Relaxed structures: Ta3N5

In Ta3N5, one Ta atom in 18 (site 2 of 2) was replaced by Ru, Sn or Re. All runs used one cell of 48 atoms, in which the atoms and the lattice relaxed.

Ta3N5 (Cmcm), relaxed in PBE0:
{"group": "Cmcm", "cell": {"a": 3.867, "b": 10.246, "c": 10.275}, "sites": [["N", "4c", 0, 0.237, 0.75], ["N", "8f", 0, 0.0469, 0.1185], ["N", "8f", 0, 0.3072, 0.0742], ["Ta", "4c", 0, 0.1964, 0.25], ["Ta", "8f", 0, 0.1336, 0.5597]]}

Ta3N5 (Cmcm), relaxed in HSE06:
{"group": "Cmcm", "cell": {"a": 3.868, "b": 10.244, "c": 10.273}, "sites": [["N", "4c", 0, 0.237, 0.75], ["N", "8f", 0, 0.0468, 0.1185], ["N", "8f", 0, 0.3072, 0.0741], ["Ta", "4c", 0, 0.1965, 0.25], ["Ta", "8f", 0, 0.1336, 0.5597]]}

Ru substituting for Ta (site 2 of 2) in Ta3N5 (Cmcm), 1 in 18, spin-polarized, relaxed in r2SCAN:
48
Lattice="5.8154 5.115 -0.0029 -5.8154 5.115 -0.0029 0 -0.0058 10.2774" pbc="T T T"
Ta -1.935 3.754 0.607
Ta 1.938 3.754 0.625
Ta -0.004 8.869 0.604
N 0.002 3.156 0.761
N -1.94 8.271 0.758
N 1.938 8.273 0.753
N 0.002 0.485 1.217
N -1.941 5.6 1.215
N 1.938 5.599 1.242
Ta 0.001 2.015 2.57
N -1.937 2.694 2.57
N 1.938 2.702 2.577
Ta -1.939 7.13 2.567
Ta 1.938 7.142 2.56
N -0.001 7.809 2.568
N 0.014 0.469 3.915
N -1.952 5.584 3.912
N 1.938 5.623 3.94
N 0.003 3.15 4.383
N -1.941 8.265 4.38
N 1.938 8.251 4.403
Ta -1.939 3.732 4.521
Ta 1.938 3.748 4.545
Ta 0 8.847 4.519
Ru 1.938 6.492 5.723
Ta 0 1.347 5.756
Ta -1.939 6.462 5.753
N -1.937 1.922 5.889
N 1.938 1.985 5.893
N -0.001 7.037 5.886
N -1.945 4.617 6.359
N 1.938 4.674 6.369
N 0.007 9.732 6.356
N 0 2.421 7.7
Ta -1.947 3.077 7.691
Ta 1.938 3.122 7.705
N -1.939 7.536 7.697
N 1.938 7.52 7.699
Ta 0.009 8.192 7.688
N -1.944 4.626 9.049
N 0.005 9.741 9.046
N 1.938 4.638 9.063
N -1.937 1.955 9.516
N 1.938 1.97 9.505
N -0.001 7.07 9.513
Ta 0.002 1.361 9.649
Ta -1.94 6.476 9.646
Ta 1.938 6.484 9.652

Ru substituting for Ta (site 2 of 2) in Ta3N5 (Cmcm), 1 in 18, spin-polarized, relaxed in PBEsol (doubtful):
48
Lattice="5.801 5.0956 -0.0043 -5.801 5.0956 -0.0043 0 -0.0086 10.2392" pbc="T T T"
Ta -1.933 3.733 0.601
Ta 1.934 3.738 0.603
Ta -0.001 8.828 0.597
N 0.005 3.145 0.749
N -1.939 8.241 0.744
N 1.934 8.241 0.739
N -0.005 0.484 1.226
N -1.929 5.58 1.222
N 1.934 5.572 1.234
N -0.003 7.797 2.547
Ta -0.009 2.026 2.569
N -1.931 2.701 2.551
N 1.934 2.717 2.574
Ta -1.924 7.122 2.565
Ta 1.934 7.123 2.567
N 0.009 0.478 3.89
N -1.943 5.573 3.885
N 1.934 5.581 3.889
N -0.007 3.147 4.381
N -1.927 8.242 4.377
N 1.934 8.221 4.369
Ta -1.952 3.723 4.513
Ta 1.934 3.733 4.474
Ta 0.019 8.819 4.509
Ta -0.022 1.366 5.728
Ru 1.934 6.38 5.746
Ta -1.912 6.462 5.724
N -1.983 1.928 5.855
N 1.934 1.956 5.863
N 0.049 7.024 5.851
N -1.925 4.611 6.343
N -0.008 9.706 6.339
N 1.934 4.658 6.361
N -0.012 2.403 7.663
Ta 1.934 3.046 7.693
Ta -1.953 3.06 7.665
N -1.922 7.498 7.659
N 1.934 7.461 7.674
Ta 0.019 8.155 7.661
N -1.946 4.609 9.007
N 1.934 4.608 8.999
N 0.012 9.704 9.002
N -1.933 1.942 9.489
N 1.934 1.945 9.466
N -0.001 7.038 9.485
Ta -0.008 1.353 9.634
Ta -1.926 6.449 9.63
Ta 1.934 6.454 9.624

Ru substituting for Ta (site 2 of 2) in Ta3N5 (Cmcm), 1 in 18, spin-polarized, relaxed in PBE0:
48
Lattice="5.808 5.1063 -0.0026 -5.808 5.1063 -0.0026 0 -0.0053 10.2528" pbc="T T T"
Ta -1.932 3.746 0.602
Ta 1.936 3.745 0.621
Ta -0.004 8.852 0.599
N 0.002 3.144 0.76
N -1.938 8.25 0.758
N 1.936 8.252 0.753
N 0.001 0.483 1.212
N -1.937 5.59 1.209
N 1.936 5.588 1.239
Ta 0.001 2.009 2.563
N -1.936 2.688 2.565
N 1.936 2.697 2.571
Ta -1.937 7.115 2.561
Ta 1.936 7.128 2.555
N 0 7.794 2.563
N 0.016 0.466 3.908
N -1.952 5.573 3.906
N 1.936 5.619 3.949
N 0.003 3.139 4.371
N -1.939 8.245 4.369
N 1.936 8.224 4.397
Ta -1.937 3.722 4.515
Ta 1.936 3.735 4.538
Ta 0.001 8.828 4.512
Ta -0.001 1.347 5.739
Ta -1.935 6.454 5.736
Ru 1.936 6.484 5.705
N -1.936 1.922 5.875
N 1.936 1.994 5.88
N 0 7.028 5.872
N -1.945 4.61 6.342
N 1.936 4.677 6.349
N 0.009 9.717 6.339
N 0.001 2.421 7.681
Ta -1.946 3.072 7.671
Ta 1.936 3.123 7.686
N -1.937 7.527 7.678
N 1.936 7.504 7.677
Ta 0.01 8.178 7.669
N -1.944 4.62 9.029
N 1.936 4.633 9.046
N 0.007 9.726 9.026
N -1.935 1.958 9.492
N 1.936 1.975 9.48
N -0.001 7.065 9.489
Ta 0.003 1.362 9.627
Ta -1.939 6.468 9.624
Ta 1.936 6.477 9.633

Ru substituting for Ta (site 2 of 2) in Ta3N5 (Cmcm), 1 in 18, spin-polarized, relaxed in HSE06:
48
Lattice="5.8087 5.1049 -0.0026 -5.8087 5.1049 -0.0026 0 -0.0053 10.2511" pbc="T T T"
Ta -1.933 3.744 0.602
Ta 1.936 3.744 0.621
Ta -0.004 8.849 0.599
N 0.002 3.144 0.76
N -1.938 8.249 0.757
N 1.936 8.251 0.753
N 0.002 0.483 1.212
N -1.938 5.588 1.209
N 1.936 5.587 1.239
Ta 0.001 2.009 2.563
N -1.936 2.688 2.565
N 1.936 2.696 2.571
Ta -1.937 7.113 2.56
Ta 1.936 7.126 2.555
N 0 7.793 2.562
N 0.016 0.466 3.907
N -1.952 5.571 3.905
N 1.936 5.617 3.947
N 0.003 3.139 4.371
N -1.939 8.244 4.369
N 1.936 8.223 4.397
Ta -1.937 3.721 4.514
Ta 1.936 3.734 4.537
Ta 0.001 8.826 4.512
Ta -0.001 1.348 5.738
Ta -1.935 6.453 5.735
Ru 1.936 6.483 5.704
N -1.937 1.921 5.874
N 1.936 1.993 5.878
N 0.001 7.026 5.871
N -1.945 4.609 6.341
N 1.936 4.676 6.349
N 0.009 9.714 6.339
N 0.001 2.42 7.68
Ta -1.946 3.071 7.67
Ta 1.936 3.122 7.685
N -1.937 7.525 7.677
N 1.936 7.502 7.675
Ta 0.01 8.176 7.667
N -1.944 4.619 9.027
N 1.936 4.632 9.044
N 0.007 9.723 9.024
N -1.935 1.957 9.49
N 1.936 1.974 9.478
N -0.001 7.062 9.488
Ta 0.003 1.362 9.626
Ta -1.939 6.467 9.623
Ta 1.936 6.476 9.632

Sn substituting for Ta (site 2 of 2) in Ta3N5 (Cmcm), 1 in 18, relaxed in r2SCAN:
48
Lattice="5.8142 5.1562 0.0144 -5.8142 5.1562 0.0144 0 0.0291 10.3028" pbc="T T T"
Ta -1.945 3.783 0.638
Ta 1.938 3.779 0.617
Ta 0.007 8.94 0.652
N -0.002 3.176 0.771
N -1.936 8.332 0.785
N 1.938 8.33 0.767
N 0.015 0.482 1.233
N -1.953 5.638 1.247
N 1.938 5.635 1.228
Ta -0.012 2.029 2.58
N -1.943 2.718 2.574
N 1.938 2.725 2.567
Ta 1.938 7.149 2.603
Ta -1.926 7.185 2.595
N 0.005 7.874 2.589
N -0.006 0.494 3.927
N 1.938 5.614 3.891
N -1.932 5.651 3.942
N -0.006 3.171 4.369
N -1.932 8.327 4.383
N 1.938 8.374 4.39
Ta -1.939 3.786 4.543
Ta 1.938 3.758 4.503
Ta 0.001 8.942 4.558
Ta -0.011 1.386 5.766
Ta -1.927 6.542 5.78
N -1.899 2.039 5.937
N 1.938 1.99 5.909
Sn 1.938 6.545 5.858
N -0.039 7.195 5.951
N 1.938 4.59 6.383
N -1.894 4.693 6.387
N -0.044 9.849 6.401
N 0.005 2.449 7.749
Ta 1.938 3.156 7.708
Ta -1.913 3.176 7.756
N -1.943 7.605 7.763
N 1.938 7.682 7.805
Ta -0.025 8.332 7.77
N -1.921 4.713 9.099
N 1.938 4.716 9.075
N -0.017 9.869 9.113
N -1.929 2.022 9.562
N 1.938 2.019 9.577
N -0.009 7.178 9.576
Ta 0.002 1.412 9.695
Ta -1.94 6.568 9.71
Ta 1.938 6.581 9.676

Sn substituting for Ta (site 2 of 2) in Ta3N5 (Cmcm), 1 in 18, relaxed in PBEsol:
48
Lattice="5.8214 5.1373 0.0155 -5.8214 5.1373 0.0155 0 0.0314 10.242" pbc="T T T"
Ta -1.948 3.768 0.629
Ta 1.94 3.762 0.604
Ta 0.007 8.905 0.645
N -0.002 3.172 0.757
N -1.938 8.309 0.773
N 1.94 8.306 0.76
N 0.02 0.481 1.238
N 1.94 5.612 1.236
N -1.961 5.619 1.253
N 1.94 2.732 2.549
Ta -0.014 2.044 2.564
N -1.945 2.721 2.559
Ta 1.94 7.147 2.59
Ta -1.926 7.181 2.58
N 0.004 7.858 2.575
N -0.002 0.495 3.891
N -1.938 5.632 3.907
N 1.94 5.588 3.856
N -0.008 3.166 4.351
N -1.932 8.303 4.367
N 1.94 8.351 4.369
Ta 1.94 3.729 4.476
Ta -1.942 3.771 4.523
Ta 0.001 8.908 4.538
Ta -0.013 1.386 5.727
Ta -1.927 6.523 5.742
Sn 1.94 6.513 5.824
N -1.902 2.029 5.898
N 1.94 1.977 5.867
N -0.038 7.166 5.914
N 1.94 4.564 6.356
N -1.887 4.678 6.36
N -0.053 9.815 6.376
N 0.004 2.426 7.702
Ta -1.915 3.148 7.713
Ta 1.94 3.118 7.667
N -1.945 7.563 7.718
Ta -0.026 8.286 7.729
N 1.94 7.659 7.766
N -1.919 4.699 9.035
N 1.94 4.703 9.008
N -0.022 9.837 9.051
N -1.933 2.01 9.516
N 1.94 2.008 9.526
N -0.008 7.148 9.531
Ta 0 1.414 9.645
Ta 1.94 6.563 9.631
Ta -1.94 6.551 9.661

Re substituting for Ta (site 2 of 2) in Ta3N5 (Cmcm), 1 in 18, spin-polarized, relaxed in r2SCAN:
48
Lattice="5.7906 5.1288 -0.0013 -5.7906 5.1288 -0.0013 0 -0.0027 10.3049" pbc="T T T"
Ta -1.923 3.767 0.614
Ta 1.93 3.777 0.617
Ta -0.007 8.895 0.612
N 0.006 3.162 0.768
N -1.936 8.291 0.767
N 1.93 8.294 0.754
N 0.003 0.489 1.222
N -1.933 5.617 1.221
N 1.93 5.617 1.237
Ta 1.93 7.165 2.542
Ta -0.002 2.016 2.583
N -1.928 2.707 2.569
N 1.93 2.702 2.594
Ta -1.929 7.144 2.582
N -0.002 7.836 2.568
N -0.017 0.478 3.928
N -1.913 5.607 3.926
N 1.93 5.613 3.941
N -0.01 3.141 4.408
N -1.92 8.27 4.407
N 1.93 8.289 4.378
Ta -1.942 3.766 4.529
Ta 0.012 8.895 4.528
Ta 1.93 3.727 4.551
Re 1.93 6.451 5.697
Ta -0.026 1.367 5.786
Ta -1.904 6.496 5.784
N -1.993 1.931 5.922
N 1.93 1.952 5.904
N 0.063 7.059 5.92
N -1.926 4.636 6.371
N 1.93 4.653 6.384
N -0.004 9.765 6.369
N -0.011 2.428 7.708
Ta -1.951 3.116 7.733
Ta 1.93 3.119 7.715
N -1.92 7.557 7.706
Ta 0.021 8.245 7.732
N 1.93 7.565 7.765
N 1.93 4.649 9.085
N -1.932 4.65 9.08
N 0.001 9.779 9.079
N 1.93 1.983 9.529
N -1.923 1.975 9.552
N -0.007 7.104 9.55
Ta 0.004 1.371 9.689
Ta -1.934 6.5 9.688
Ta 1.93 6.502 9.66

Re substituting for Ta (site 2 of 2) in Ta3N5 (Cmcm), 1 in 18, spin-polarized, relaxed in PBEsol:
48
Lattice="5.8002 5.0991 -0.0055 -5.8002 5.0991 -0.0055 0 -0.011 10.245" pbc="T T T"
Ta -1.925 3.743 0.598
Ta 1.933 3.754 0.607
Ta -0.009 8.842 0.592
N -1.941 8.252 0.75
N 1.933 8.261 0.733
N 0.007 3.153 0.755
N -0.001 0.489 1.227
N -1.932 5.588 1.222
N 1.933 5.592 1.235
Ta 1.933 7.157 2.515
N -0.003 7.805 2.547
Ta 0 2.028 2.57
N -1.931 2.706 2.552
N 1.933 2.704 2.583
Ta -1.933 7.128 2.564
N -0.012 0.473 3.892
N -1.921 5.572 3.886
N 1.933 5.582 3.891
N -0.009 3.132 4.396
N -1.924 8.231 4.39
N 1.933 8.232 4.368
Ta -1.946 3.737 4.504
Ta 1.933 3.704 4.536
Ta 0.013 8.836 4.499
Re 1.933 6.395 5.639
Ta -0.026 1.358 5.747
Ta -1.907 6.457 5.742
N -2.006 1.883 5.874
N 1.933 1.922 5.861
N 0.073 6.982 5.868
N -1.929 4.599 6.341
N -0.005 9.699 6.336
N 1.933 4.64 6.376
N -0.014 2.396 7.662
Ta -1.956 3.068 7.683
Ta 1.933 3.067 7.67
N -1.919 7.495 7.657
N 1.933 7.489 7.692
Ta 0.022 8.167 7.677
N -1.937 4.615 9.011
N 1.933 4.613 9.017
N 0.004 9.714 9.005
N -1.928 1.948 9.501
N 1.933 1.955 9.478
N -0.005 7.047 9.496
Ta 0.002 1.362 9.638
Ta -1.936 6.461 9.633
Ta 1.933 6.46 9.603

Re substituting for Ta (site 2 of 2) in Ta3N5 (Cmcm), 1 in 18, spin-polarized, relaxed in PBE0:
48
Lattice="5.7839 5.1223 -0.0004 -5.7839 5.1223 -0.0004 0 -0.0009 10.2807" pbc="T T T"
Ta -1.922 3.759 0.611
Ta 1.928 3.767 0.616
Ta -0.006 8.882 0.611
N 0.004 3.15 0.766
N -1.932 8.273 0.766
N 1.928 8.274 0.756
N 0.003 0.486 1.216
N -1.931 5.608 1.216
N 1.928 5.607 1.233
Ta 1.928 7.149 2.541
Ta -0.001 2.011 2.575
N -1.927 2.702 2.565
N 1.928 2.696 2.582
Ta -1.927 7.133 2.575
N 0 7.825 2.564
N -0.015 0.477 3.922
N -1.913 5.599 3.921
N 1.928 5.607 3.945
N -0.008 3.132 4.393
N -1.92 8.254 4.392
N 1.928 8.268 4.373
Ta -1.938 3.757 4.523
Ta 0.01 8.879 4.523
Ta 1.928 3.723 4.55
Re 1.928 6.462 5.686
Ta -0.026 1.367 5.767
Ta -1.902 6.489 5.766
N -1.983 1.944 5.909
N 1.928 1.961 5.895
N 0.055 7.066 5.908
N -1.924 4.634 6.355
N 1.928 4.649 6.36
N -0.004 9.756 6.354
N -0.009 2.428 7.692
Ta -1.948 3.113 7.715
Ta 1.928 3.123 7.697
N -1.919 7.551 7.692
N 1.928 7.552 7.743
Ta 0.02 8.235 7.714
N -1.932 4.646 9.062
N 1.928 4.646 9.068
N 0.004 9.768 9.061
N -1.922 1.981 9.526
N 1.928 1.989 9.507
N -0.006 7.103 9.526
Ta 1.928 6.496 9.644
Ta 0.004 1.373 9.666
Ta -1.932 6.495 9.666

Re substituting for Ta (site 2 of 2) in Ta3N5 (Cmcm), 1 in 18, spin-polarized, relaxed in HSE06:
48
Lattice="5.7847 5.1206 -0.0006 -5.7847 5.1206 -0.0006 0 -0.0011 10.279" pbc="T T T"
Ta -1.922 3.758 0.61
Ta 1.928 3.765 0.616
Ta -0.006 8.878 0.61
N 0.004 3.15 0.766
N -1.932 8.271 0.765
N 1.928 8.273 0.755
N 0.003 0.486 1.216
N -1.931 5.607 1.216
N 1.928 5.605 1.234
Ta 1.928 7.148 2.54
Ta -0.001 2.01 2.575
N -1.928 2.702 2.564
N 1.928 2.696 2.582
Ta -1.928 7.131 2.574
N -0.001 7.822 2.564
N -0.015 0.477 3.921
N -1.913 5.597 3.92
N 1.928 5.605 3.944
N -0.009 3.131 4.393
N -1.92 8.252 4.392
N 1.928 8.266 4.373
Ta 1.928 3.72 4.55
Ta -1.939 3.755 4.523
Ta 0.011 8.876 4.522
Re 1.928 6.46 5.683
Ta -0.026 1.367 5.766
Ta -1.902 6.488 5.765
N -1.985 1.941 5.908
N 1.928 1.96 5.893
N 0.056 7.061 5.907
N -1.925 4.632 6.354
N 1.928 4.648 6.36
N -0.003 9.753 6.353
N -0.009 2.427 7.691
Ta -1.948 3.111 7.713
Ta 1.928 3.122 7.695
N -1.919 7.548 7.69
N 1.928 7.549 7.742
Ta 0.02 8.232 7.713
N -1.932 4.645 9.06
N 1.928 4.645 9.066
N 0.004 9.765 9.059
N -1.922 1.979 9.525
N 1.928 1.988 9.506
N -0.006 7.1 9.525
Ta 1.928 6.495 9.642
Ta 0.004 1.373 9.665
Ta -1.933 6.494 9.664
